Relaxed structures: GaAlSb2

One point defect at a time was put into GaAlSb2: Sb-on-Ga antisite (site 2 of 2); Sb vacancy (next to 4 Ga). The perfect cell has 48 atoms. Its lattice was held, and the atoms relaxed.

A neutral Sb-on-Ga antisite (site 2 of 2) in GaAlSb2 (P-4m2), 48-atom cell, relaxed in r2SCAN:
{"group": "I-4m2", "cell": {"a": 8.714, "c": 36.86}, "sites": [["Al", "4e", 0, 0, 0.0839], ["Al", "4e", 0, 0, 0.4168], ["Al", "4f", 0, 0.5, 0.0836], ["Al", "4f", 0, 0.5, 0.5814], ["Al", "8g", 0.2497, 0.2497, 0], ["Ga", "2d", 0, 0.5, 0.75], ["Ga", "4e", 0, 0, 0.2485], ["Ga", "16j", 0.2457, 0.2539, 0.8344], ["Sb", "2c", 0, 0.5, 0.25], ["Sb", "8i", 0, 0.2259, 0.2956], ["Sb", "8i", 0, 0.2477, 0.9586], ["Sb", "8i", 0, 0.2502, 0.1256], ["Sb", "8i", 0, 0.2505, 0.4583], ["Sb", "8i", 0, 0.2518, 0.7918], ["Sb", "8i", 0, 0.2538, 0.6234]]}

A neutral Sb-on-Ga antisite (site 2 of 2) in GaAlSb2 (P-4m2), 48-atom cell, relaxed in PBEsol:
{"group": "I-4m2", "cell": {"a": 8.687, "c": 36.703}, "sites": [["Al", "4e", 0, 0, 0.1663], ["Al", "4e", 0, 0, 0.332], ["Al", "4f", 0, 0.5, 0.167], ["Al", "4f", 0, 0.5, 0.6656], ["Al", "8h", 0.2491, 0.2509, 0.75], ["Ga", "2b", 0, 0, 0.5], ["Ga", "4f", 0, 0.5, 0.5032], ["Ga", "16j", 0.2463, 0.247, 0.4159], ["Sb", "2a", 0, 0, 0], ["Sb", "8i", 0, 0.2463, 0.5422], ["Sb", "8i", 0, 0.2478, 0.3738], ["Sb", "8i", 0, 0.2487, 0.876], ["Sb", "8i", 0, 0.2491, 0.2084], ["Sb", "8i", 0, 0.2526, 0.7082], ["Sb", "8i", 0, 0.2756, 0.0444]]}

A neutral Sb vacancy (next to 4 Ga) in GaAlSb2 (P-4m2), 48-atom cell, relaxed in r2SCAN:
47
Lattice="8.7139 0 0 0 8.7139 0 4.357 4.357 18.4298" pbc="T T T"
Al 4.349 0.005 0.008
Al 4.36 4.366 0.024
Al 8.701 4.354 0.024
Al 8.712 8.715 0.008
Sb 2.174 4.36 1.567
Sb 6.531 4.36 1.607
Sb 2.174 8.717 1.561
Sb 6.531 8.717 1.56
Al 2.175 2.18 3.118
Al 2.173 6.54 3.118
Al 6.512 2.145 3.156
Al 6.55 6.574 3.156
Sb 4.318 2.101 4.714
Sb 8.72 2.186 4.676
Sb 4.341 6.534 4.676
Sb 8.743 6.618 4.714
Ga 4.36 4.33 6.154
Ga 8.701 4.39 6.154
Ga 4.241 8.642 6.339
Ga 8.821 8.791 6.339
Sb 2.174 4.36 7.65
Sb 6.531 4.36 7.694
Sb 6.531 8.717 7.731
Ga 2.244 6.635 9.058
Ga 10.817 10.798 9.058
Ga 6.502 2.185 9.229
Ga 6.559 6.534 9.229
Sb 4.355 6.552 10.705
Sb 8.785 6.572 10.668
Sb 4.277 10.862 10.668
Sb 8.706 10.882 10.705
Ga 4.314 4.343 12.211
Ga 8.747 4.377 12.211
Ga 4.349 8.718 12.246
Ga 8.712 8.715 12.246
Sb 6.531 4.36 13.743
Sb 10.888 4.36 13.786
Sb 6.531 8.717 13.777
Sb 10.888 8.717 13.786
Al 6.525 6.531 15.32
Al 10.885 6.542 15.335
Al 6.537 10.902 15.32
Al 10.89 10.892 15.335
Sb 4.35 6.537 16.887
Sb 8.705 6.543 16.887
Sb 4.357 10.89 16.887
Sb 8.711 10.896 16.887

A neutral Sb vacancy (next to 4 Ga) in GaAlSb2 (P-4m2), 48-atom cell, relaxed in PBEsol:
47
Lattice="8.6873 0 0 0 8.6873 0 4.3437 4.3437 18.3517" pbc="T T T"
Al 4.334 0.013 0.02
Al 8.688 8.68 0.02
Al 8.666 4.322 0.067
Al 4.356 4.371 0.067
Sb 2.167 4.346 1.61
Sb 2.167 8.69 1.575
Sb 6.511 8.69 1.583
Sb 6.511 4.346 1.717
Al 2.177 2.159 3.16
Al 2.158 6.534 3.16
Al 6.421 2.091 3.257
Al 6.6 6.602 3.257
Sb 8.681 2.262 4.692
Sb 4.34 6.431 4.692
Sb 4.232 1.878 4.863
Sb 8.79 6.815 4.863
Ga 4.309 4.204 6.139
Ga 8.712 4.489 6.139
Ga 4.016 8.318 6.598
Ga 9.005 9.062 6.598
Sb 6.511 8.69 7.647
Sb 2.167 4.346 7.696
Sb 6.511 4.346 7.661
Ga 2.533 6.862 8.709
Ga 10.489 10.519 8.709
Ga 6.644 6.541 9.188
Ga 6.378 10.839 9.188
Sb 8.97 6.622 10.457
Sb 4.052 10.758 10.457
Sb 4.411 6.525 10.623
Sb 8.611 10.856 10.623
Ga 4.245 4.265 12.043
Ga 8.776 4.428 12.043
Ga 4.324 8.703 12.14
Ga 8.697 8.677 12.14
Sb 6.511 4.346 13.557
Sb 10.854 4.346 13.705
Sb 6.511 8.69 13.669
Sb 10.854 8.69 13.704
Al 6.488 6.499 15.211
Al 6.533 10.881 15.211
Al 10.844 6.527 15.262
Al 10.865 10.853 15.262
Sb 4.333 6.51 16.815
Sb 8.663 6.538 16.816
Sb 4.359 10.842 16.816
Sb 8.689 10.87 16.815
